Relaxed structures: Ni3Cu3Sn2

Hydrostatic pressure was applied to Ni3Cu3Sn2. The atoms and the lattice relaxed at each pressure.

Ni3Cu3Sn2 (R-3m), at 2.5 GPa, relaxed in PBE (VASP):
{"group": "R-3m", "cell": {"a": 4.226, "c": 20.965}, "sites": [["Cu", "3b", 0, 0, 0.5], ["Cu", "6c", 0, 0, 0.3731], ["Ni", "3a", 0, 0, 0], ["Ni", "6c", 0, 0, 0.1246], ["Sn", "6c", 0, 0, 0.2473]]}

Ni3Cu3Sn2 (R-3m), at 7.5 GPa, relaxed in PBE (VASP):
{"group": "R-3m", "cell": {"a": 4.184, "c": 20.735}, "sites": [["Cu", "3b", 0, 0, 0.5], ["Cu", "6c", 0, 0, 0.3734], ["Ni", "3a", 0, 0, 0], ["Ni", "6c", 0, 0, 0.1247], ["Sn", "6c", 0, 0, 0.2476]]}
